Crystal record: CdLa2SiO6 (R-3)

CdLa2SiO6 was derived from MgLa2GeO6 (R3) by replacing Ge by Si, then replacing Mg by Cd.

r2SCAN: meta-GGA DFT (our DFT code), gave the structure
HSE06: hybrid DFT (our DFT code), at the r2SCAN geometry
PBEsol: plane-wave DFT (our DFT code), relaxed for itself

Computing times, on virtual CPUs of a shared AMD EPYC server
Method | k-points | One run
r2SCAN (our DFT code) | 6×6×6 | 35 s on 1 CPU
PBEsol (our DFT code) | 6×6×6 | 25 s on 1 CPU
LAK (VASP) | 6×6×6 | not given
SCAN0 (VASP) | 4×4×4 | not given
HSE06 (our DFT code) | 4×4×4 | 41 s on 1 CPU
HSE06+BSE (VASP) | 5×5×5 | not given
One run is the wall time to compute the 10-atom cell from scratch, at fixed geometry with those k-points, plus any analysis of its bands, orbitals and charges, which differs between methods. The time of a method with +BSE in its name includes its semilocal bands and screening, but not the run whose gap it borrows.

The crystal is trigonal (R-3). Its primitive cell in POSCAR format:
CdLa2SiO6
1.0
2.8338 1.6361 4.4316
-2.8338 1.6361 4.4316
0 -3.2721 4.4316
O Cd Si La
6 1 1 2
Direct
0.5389 0.8898 0.0477
0.0477 0.5389 0.8898
0.8898 0.0477 0.5389
0.4475 0.9563 0.6054
0.6054 0.4475 0.9563
0.9563 0.6054 0.4475
0.2476 0.2476 0.2476
0.7476 0.7476 0.7476
0.9931 0.9931 0.9931
0.5021 0.5021 0.5021

Cd has 6 O at 2.25 Å; Si has 6 O at 1.80 Å.

Property | Method and value
Band gap (eV) | r2SCAN gives 4.44, HSE06 gives 5.49, PBEsol gives 3.77
Formation energy (eV/atom) | r2SCAN gives −3.001, PBEsol gives −2.821
Volume per atom (Å³) | r2SCAN gives 12.33, PBEsol gives 12.18
Mean static permittivity | r2SCAN gives 25.6, PBEsol gives 26.8
Bulk modulus (GPa) | PBEsol gives 160
Harmonic-mean electron mass (m_e) | r2SCAN gives 0.768, PBEsol gives 0.672

In r2SCAN the gap is indirect; the valence edge is mainly O p. EV93 in the program VASP disagrees on the harmonic-mean electron mass, giving 0.979 m_e. Excitons were added by the Bethe-Salpeter equation (HSE06+BSE, in VASP), on PBEsol bands moved rigidly to the gap of HSE06. The equation's k-mesh and limited bands can put its refractive index 5% off, or 10% near the absorption edge. HSE06's gap is often 1 to 3 eV too narrow in a wide-gap crystal, and about 1 eV in a thin film, which puts the excitons too low by as much, and an index up to 15% too high. In HSE06+BSE, the mean refractive index at 589 nm is 2.16.

At 0 K, r2SCAN finds no imaginary vibration at the zone centre.